Computed properties of Ti3SeS2 (P-6m2)

The starting structure is that of TiS (P-6m2), with 1/3 of the S replaced by Se in one ordered arrangement.

The geometry is from PBE (VASP, 450 eV cutoff) under symmetry constraints. Values from the machine-learned potential PET-OMat-S and PBEsol (GPAW) follow a separate relaxation.

Computing times, on virtual CPUs of a shared server
Method | k-points | One run
PBE (VASP) | 14×14×4 | not given
PBEsol (GPAW) | 14×14×4 | 2.1 min on 2 CPUs
rSCAN (VASP) | 14×14×4 | not given
PET-OMat-S | n/a | under 1 s on 1 CPU
One run is the wall time to compute the 6-atom cell from scratch, at fixed geometry with those k-points, plus any analysis of its bands, orbitals and charges, which differs between methods.

The density of states is a broadened average over interpolated bands, and can be 20% or more from the value at the Fermi level itself. The orbitals' densities at the program's own Fermi level add up to more than the PBE density of states. Two such values in three are over 10% too low, and some by half. The formation energy's elemental references include the S8 molecule.

The crystal is hexagonal (P-6m2). Its primitive cell in extended XYZ format, in Å:
6
Lattice="0 1.6585 -2.8726 0 1.6585 2.8726 9.8492 0 0" pbc="T T T"
S 1.6 0 0
S 8.249 0 0
Ti 0 1.658 -0.958
Ti 3.182 1.658 -0.958
Ti 6.667 1.658 -0.958
Se 4.925 0 0

At 0 K, PET-OMat-S finds no imaginary vibration in a supercell of 24 atoms.

Formation energy (eV/atom): PBE gives −1.355, PET-OMat-S gives −1.350, PBEsol gives −1.506
Volume per atom (Å³): PBE gives 15.64, PET-OMat-S gives 15.70, PBEsol gives 15.03
Bulk modulus (GPa): PET-OMat-S gives 126
Density of states at E_F (states/eV per atom): PBE gives 0.23, PBEsol gives 0.21

It has no band gap in PBE, and the states at the Fermi level are mainly Ti d. The tight-binding model GFN1-xTB disagrees on the density of states at E_F, giving 2.54 states/eV per atom.